Relaxed structures: Cs2PtC2

In Cs2PtC2, one Pt atom in 6 was replaced by Ir or Au. All runs used one cell of 30 atoms, in which the atoms and the lattice relaxed.

Ir substituting for Pt in Cs2PtC2 (P-3m1), 1 in 6, spin-polarized, relaxed in r2SCAN (VASP):
{"group": "P-31m", "cell": {"a": 9.892, "c": 10.421}, "sites": [["C", "2e", 0, 0, 0.1887], ["C", "2e", 0, 0, 0.312], ["C", "4h", "1/3", "2/3", 0.1893], ["C", "4h", "1/3", "2/3", 0.3107], ["Cs", "6k", 0, 0.3331, 0.8655], ["Cs", "6k", 0, 0.3368, 0.3589], ["Ir", "1a", 0, 0, 0], ["Pt", "1b", 0, 0, 0.5], ["Pt", "2c", "1/3", "2/3", 0], ["Pt", "2d", "1/3", "2/3", 0.5]]}

Ir substituting for Pt in Cs2PtC2 (P-3m1), 1 in 6, spin-polarized, relaxed in PBEsol (GPAW):
{"group": "P-31m", "cell": {"a": 9.715, "c": 10.395}, "sites": [["C", "2e", 0, 0, 0.188], ["C", "2e", 0, 0, 0.3122], ["C", "4h", "1/3", "2/3", 0.1889], ["C", "4h", "1/3", "2/3", 0.3111], ["Cs", "6k", 0, 0.3327, 0.8686], ["Cs", "6k", 0, 0.3372, 0.3611], ["Ir", "1a", 0, 0, 0], ["Pt", "1b", 0, 0, 0.5], ["Pt", "2c", "1/3", "2/3", 0], ["Pt", "2d", "1/3", "2/3", 0.5]]}

Au substituting for Pt in Cs2PtC2 (P-3m1), 1 in 6, spin-polarized, relaxed in r2SCAN (VASP):
{"group": "P-31m", "cell": {"a": 9.908, "c": 10.448}, "sites": [["Au", "1a", 0, 0, 0], ["C", "2e", 0, 0, 0.1902], ["C", "2e", 0, 0, 0.3118], ["C", "4h", "1/3", "2/3", 0.1894], ["C", "4h", "1/3", "2/3", 0.3106], ["Cs", "6k", 0, 0.3328, 0.3646], ["Cs", "6k", 0, 0.341, 0.8554], ["Pt", "1b", 0, 0, 0.5], ["Pt", "2c", "1/3", "2/3", 0], ["Pt", "2d", "1/3", "2/3", 0.5]]}
